Monoclinic ScVSiGe from first principles

This crystal was derived from ScVGe2 (Pmn21; itself made from ZrSi by substitution) by making a 2 + 2 superlattice of Ge and Si (100) planes (on the ordered crystal's own axes).

How was it computed?
PBE: plane-wave DFT (VASP), gave the structure
PET-OMAD-S: machine-learned potential, relaxed for itself
r2SCAN: meta-GGA DFT (GPAW), at the PBE geometry

Computing times, on virtual CPUs of a shared server
Method | k-points | One run
PBE (VASP) | 6×5×4 | not given
r2SCAN (GPAW) | 6×5×4 | 14 min on 8 CPUs
PET-OMAD-S | n/a | under 1 s on 1 CPU
One run is the wall time to compute the 16-atom cell from scratch, at fixed geometry with those k-points, plus any analysis of its bands, orbitals and charges, which differs between methods.

The density of states is a broadened average over interpolated bands, and can be 20% or more from the value at the Fermi level itself.

What does the calculation predict?
Property | Method and value
Formation energy (eV/atom) | PBE gives −0.517, PET-OMAD-S gives −0.590
Volume per atom (Å³) | PBE gives 16.12, PET-OMAD-S gives 15.55
Bulk modulus (GPa) | PET-OMAD-S gives 127
Density of states within 0.4 eV of E_F (states/eV per atom) | PBE gives 0.60, r2SCAN gives 0.53

It has no band gap in PBE, and the states at the Fermi level are mainly V d.

What is known of its stability?
At 0 K, PET-OMAD-S finds no imaginary vibration in a supercell of 64 atoms.

Where are the atoms?
The crystal is monoclinic (P21). Its primitive cell in extended XYZ format, in Å:
16
Lattice="0 -5.1265 0 -6.8227 0 -0.0023 -0.0025 0 -7.3747" pbc="T T T"
Sc -2.884 -4.485 -7.341
Sc -2.916 -4.437 -3.724
Sc -3.943 -1.922 -5.567
Sc -3.909 -1.874 -1.809
V -0.47 -0.614 -5.601
V -0.45 -0.677 -1.77
V -6.357 -3.178 -7.307
V -6.375 -3.241 -3.763
Si -1.838 -1.821 -7.351
Si -1.269 -3.331 -5.549
Si -4.989 -4.384 -5.557
Si -5.558 -0.768 -7.358
Ge -1.868 -1.759 -3.713
Ge -1.248 -3.381 -1.828
Ge -4.957 -4.322 -1.82
Ge -5.577 -0.818 -3.705